Crystal record: Au9InSn2 (P4/mmm)

This crystal was modelled from Ni9InSn2 (P4/mmm) by replacing Ni by Au.

Method
Structure relaxed by PBEsol in the program GPAW. Relaxed separately: the machine-learned potential PET-OMat-S and r2SCAN (VASP).

Computing times, on virtual CPUs of a shared Intel Xeon server
Method | k-points | One run
PBEsol (GPAW) | 9×9×3 | 2.4 min on 8 CPUs
r2SCAN (VASP) | 9×9×3 | not given
MS-PBEl (VASP) | 9×9×3 | not given
PET-OMat-S | n/a | under 1 s on 1 CPU
One run is the wall time to compute the 12-atom cell from scratch, at fixed geometry with those k-points, plus any analysis of its bands, orbitals and charges, which differs between methods.

A machine-learned potential finds that this structure, once disturbed, distorts and gains at least 35 meV per atom. The density of states is a broadened average over interpolated bands, and can be 20% or more from the value at the Fermi level itself.

Structure
The crystal is tetragonal, P4/mmm (No. 123), with a = 4.182 Å, c = 12.635 Å. Its sites are Au 1a (0, 0, 0), 2e (0, 1/2, 1/2), 2g (0, 0, 0.3302), 4i (0, 1/2, 0.1631); In 1c (1/2, 1/2, 0); Sn 2h (1/2, 1/2, 0.3331).

Properties
Property | PBEsol | PET-OMat-S | r2SCAN
Formation energy (eV/atom) | −0.077 | −0.052 | n/a
Volume per atom (Å³) | 18.42 | 19.54 | 18.84
Density of states within 0.4 eV of E_F (states/eV per atom) | 0.35 | n/a | 0.33

It has no band gap in PBEsol.

Stability
At 0 K, PET-OMat-S finds almost no stiffness against one strain.